NbVC (Cmmm)

NbVC was derived from TiVC (Cmmm; itself made from Ti2N by substitution) by replacing Ti by Nb.

Method
The geometry is from r2SCAN (our DFT code, 500 eV cutoff) under symmetry constraints. Values from PBEsol (our DFT code) follow a separate relaxation.

Computing times, on virtual CPUs of a shared AMD EPYC server
Method | k-points | One run
r2SCAN (our DFT code) | 8×8×12 | 37 s on 1 CPU
PBEsol (our DFT code) | 8×8×12 | 28 s on 1 CPU
r2SCAN+SOC (our DFT code) | 8×8×12 | 96 s on 1 CPU
r2SCAN-L (VASP) | 8×8×12 | not given
HSE06 (our DFT code) | 7×7×10 | 38 s on 4 CPUs
HISS (our DFT code) | 7×7×10 | 43 s on 4 CPUs
One run is the wall time to compute the 6-atom cell from scratch, at fixed geometry with those k-points, plus any analysis of its bands, orbitals and charges, which differs between methods.

A machine-learned potential finds that this structure, once disturbed, distorts and gains at least 20 meV per atom. The formation energy's elemental references include diamond-cubic C. The plasma energy is the unscreened one, from the bands' slopes on the Fermi surface, which was sampled on a fine grid of its own, and not on the k-mesh. It is not the plasmon's energy, which is shifted by transitions between bands. Among metals that have been measured, Drude fits to optical data mostly come within 10% of such values for simple and noble metals. They are up to about 40% lower for transition metals and their compounds, and lower still for strongly correlated ones. The mean over directions is a root mean square. The product ρλ of resistivity and mean free path follows from the Fermi surface alone, which was sampled on a fine grid of its own, and not on the k-mesh. It assumes one mean free path λ for all electrons, and gives neither ρ nor λ by itself. The smaller it is, the less resistivity a thin film's or wire's surfaces add. As a guide to real films it is rough: among metals that have been measured, fits to resistivity against thickness match it for some, and are larger for most, at times tenfold. The mean over directions is a harmonic one.

Structure
{"space_group": "Cmmm (No. 65)", "abc_angstrom": [6.669, 7.385, 3.076], "angles": [90, 90, 90], "sites": [["C", "2c", 0, 0.5, 0.5], ["C", "2a", 0, 0, 0], ["Nb", "4j", 0, 0.208, 0.5], ["V", "4g", 0.3023, 0, 0]]}

Stability
At 0 K, PBEsol finds it unstable, with imaginary vibration at the zone centre (down to 86i cm⁻¹).

Properties
Method | Formation energy (eV/atom) | Volume per atom (Å³) | Drude plasma energy (mean over directions), in eV | Resistivity times mean free path, ρλ (mean over directions), in 10⁻¹⁶ Ω m²
r2SCAN | −0.536 | 12.62 | 3.62 | 13.3
PBEsol | −0.492 | 12.39 | 3.54 | 13.6

It has no band gap in r2SCAN, and the states at the Fermi level are mainly V d and Nb d. It has none in HSE06 or HISS either.